Relaxed structures: WNbS3Te

In WNbS3Te, one S atom in 12 (site 2 of 3) was replaced by Cl or Se. All runs used one cell of 24 atoms, in which the atoms and the lattice relaxed.

Cl substituting for S (site 2 of 3) in WNbS3Te (P3m1), 1 in 12, relaxed in PBE+D3(BJ):
{"group": "P3m1", "cell": {"a": 6.591, "c": 12.497}, "sites": [["Cl", "1a", 0, 0, 0.8861], ["Nb", "1a", 0, 0, 0.2264], ["Nb", "3d", 0.0099, 0.505, 0.2275], ["S", "1a", 0, 0, 0.6404], ["S", "1b", "1/3", "2/3", 0.1016], ["S", "3d", 0.0009, 0.5004, 0.8806], ["S", "3d", 0.3371, 0.1686, 0.1072], ["S", "3d", 0.5014, 0.0029, 0.6354], ["Te", "1b", "1/3", "2/3", 0.3944], ["Te", "3d", 0.3323, 0.1661, 0.3887], ["W", "1b", "1/3", "2/3", 0.7576], ["W", "3d", 0.3404, 0.1702, 0.7585]]}

Se substituting for S (site 2 of 3) in WNbS3Te (P3m1), 1 in 12, relaxed in PBE+D3(BJ):
{"group": "P3m1", "cell": {"a": 6.55, "c": 12.682}, "sites": [["Nb", "1a", 0, 0, 0.2275], ["Nb", "3d", 0.0021, 0.5011, 0.2274], ["S", "1a", 0, 0, 0.6378], ["S", "1b", "1/3", "2/3", 0.1064], ["S", "3d", 0.0007, 0.5004, 0.6352], ["S", "3d", 0.3339, 0.167, 0.1076], ["S", "3d", 0.5001, 0.0001, 0.8775], ["Se", "1a", 0, 0, 0.8902], ["Te", "1b", "1/3", "2/3", 0.3926], ["Te", "3d", 0.3333, 0.1666, 0.392], ["W", "1b", "1/3", "2/3", 0.7567], ["W", "3d", 0.3366, 0.1683, 0.7566]]}
